Relaxed structures: Au4GaSn

In Au4GaSn, every Sn atom was replaced by Si, Sb or Pb. Each began in the structure of Au4GaSn, and the atoms and the lattice relaxed within its symmetry.

Au4GaSn (R3), unstable to distortion according to a learned potential, relaxed in PBEsol (VASP):
{"group": "R3", "cell": {"a": 5.391, "c": 13.244}, "sites": [["Au", "3a", 0, 0, 0.3313], ["Au", "9b", 0.0508, 0.7133, 0.1656], ["Ga", "3a", 0, 0, 0.6928], ["Sn", "3a", 0, 0, 0.979]]}
